Computed properties of ZnCd3Nb4O14 (R-3m)

ZnCd3Nb4O14 was built from Hg2Nb2O7 (Fd-3m) by replacing Hg by Cd, then replacing 25% of the Cd by Zn in an ordered pattern.

Method
Structure relaxed by PBEsol in a DFT program. Also run on that structure: the hybrid HSEsol. Relaxed separately: the machine-learned potential SevenNet-l3i5 and r2SCAN.

Computing times, on virtual CPUs of a shared Intel Xeon (Granite Rapids) server
Method | k-points | One run
PBEsol | 4×4×4 | 96 s on 1 CPU
r2SCAN | 4×4×4 | 81 s on 1 CPU
HSEsol | 2×2×2 | 2.5 min on 1 CPU
SevenNet-l3i5 | n/a | 1.5 s on 1 CPU
One run is the wall time to compute the 22-atom cell from scratch, at fixed geometry with those k-points, plus any analysis of its bands, orbitals and charges, which differs between methods.

A machine-learned potential finds that this structure, once disturbed, distorts and gains at least 13 meV per atom.

Structure
data_ZnCd3Nb4O14
_symmetry_space_group_name_H-M 'R-3m'
_symmetry_Int_Tables_number 166
_cell_length_a 7.322
_cell_length_b 7.322
_cell_length_c 17.687
_cell_angle_alpha 90
_cell_angle_beta 90
_cell_angle_gamma 120
loop_
_atom_site_label
_atom_site_fract_x
_atom_site_fract_y
_atom_site_fract_z
O1 0 0 0.1133
O2 0.4096 0.2048 0.0228
O3 0.0715 0.5357 0.1078
Nb1 0 0 0.5
Nb2 0 0.5 0
Zn1 0 0 0
Cd1 0 0.5 0.5

Nb has 6 O at 1.96 Å; Zn has 8 O at 2.00 to 2.63 Å; Cd has 8 O at 2.32 to 2.59 Å.

Properties
Property | PBEsol | HSEsol | SevenNet-l3i5 | r2SCAN
Band gap (eV) | 1.83 | 3.31 | n/a | 2.41
Formation energy (eV/atom) | −2.134 | n/a | −2.008 | −2.332
Volume per atom (Å³) | 12.44 | n/a | 13.18 | 12.54
Bulk modulus (GPa) | 154 | n/a | 144 | n/a
Harmonic-mean electron mass (m_e) | 0.316 | n/a | n/a | 0.359
Shear modulus (GPa) | 79 | n/a | 68 | n/a

In PBEsol the gap is indirect; the valence edge is mainly O p.

Stability
At 0 K, PBEsol finds it unstable, with imaginary vibration at the zone centre (down to 117i cm⁻¹).